Relaxed structures: TiSiC2

In TiSiC2, every Ti atom was replaced by Zr or Hf. Each began in the structure of TiSiC2, and the atoms and the lattice relaxed within its symmetry.

TiSiC2 (P3m1), relaxed in PBE:
{"group": "P3m1", "cell": {"a": 3.205, "c": 15.959}, "sites": [["C", "1a", 0, 0, 0.3907], ["C", "1a", 0, 0, 0.8592], ["C", "1b", "1/3", "2/3", 0.0366], ["C", "1b", "1/3", "2/3", 0.7032], ["C", "1c", "2/3", "1/3", 0.2142], ["C", "1c", "2/3", "1/3", 0.5458], ["Si", "1a", 0, 0, 0.5079], ["Si", "1b", "1/3", "2/3", 0.8238], ["Si", "1c", "2/3", "1/3", 0.666], ["Ti", "1a", 0, 0, 0.99], ["Ti", "1b", "1/3", "2/3", 0.1659], ["Ti", "1c", "2/3", "1/3", 0.343]]}

ZrSiC2 (P3m1), unstable to distortion according to a learned potential, relaxed in PBE:
{"group": "P3m1", "cell": {"a": 3.333, "c": 16.763}, "sites": [["C", "1a", 0, 0, 0.4047], ["C", "1a", 0, 0, 0.8464], ["C", "1b", "1/3", "2/3", 0.0336], ["C", "1b", "1/3", "2/3", 0.699], ["C", "1c", "2/3", "1/3", 0.22], ["C", "1c", "2/3", "1/3", 0.5503], ["Si", "1a", 0, 0, 0.5154], ["Si", "1b", "1/3", "2/3", 0.8137], ["Si", "1c", "2/3", "1/3", 0.6646], ["Zr", "1a", 0, 0, 0.9812], ["Zr", "1b", "1/3", "2/3", 0.1657], ["Zr", "1c", "2/3", "1/3", 0.3516]]}

HfSiC2 (P3m1), relaxed in PBE:
{"group": "P3m1", "cell": {"a": 3.324, "c": 16.627}, "sites": [["C", "1a", 0, 0, 0.4024], ["C", "1a", 0, 0, 0.8486], ["C", "1b", "1/3", "2/3", 0.0341], ["C", "1b", "1/3", "2/3", 0.6995], ["C", "1c", "2/3", "1/3", 0.2191], ["C", "1c", "2/3", "1/3", 0.5496], ["Hf", "1a", 0, 0, 0.9826], ["Hf", "1b", "1/3", "2/3", 0.166], ["Hf", "1c", "2/3", "1/3", 0.3505], ["Si", "1a", 0, 0, 0.5141], ["Si", "1b", "1/3", "2/3", 0.815], ["Si", "1c", "2/3", "1/3", 0.6647]]}

HfSiC2 (P3m1), held on the lattice of TiSiC2, relaxed in PBE:
{"group": "P3m1", "cell": {"a": 3.205, "c": 15.959}, "sites": [["C", "1a", 0, 0, 0.4041], ["C", "1a", 0, 0, 0.8463], ["C", "1b", "1/3", "2/3", 0.0333], ["C", "1b", "1/3", "2/3", 0.6991], ["C", "1c", "2/3", "1/3", 0.2195], ["C", "1c", "2/3", "1/3", 0.5501], ["Hf", "1a", 0, 0, 0.9805], ["Hf", "1b", "1/3", "2/3", 0.1649], ["Hf", "1c", "2/3", "1/3", 0.3506], ["Si", "1a", 0, 0, 0.5164], ["Si", "1b", "1/3", "2/3", 0.8154], ["Si", "1c", "2/3", "1/3", 0.6659]]}
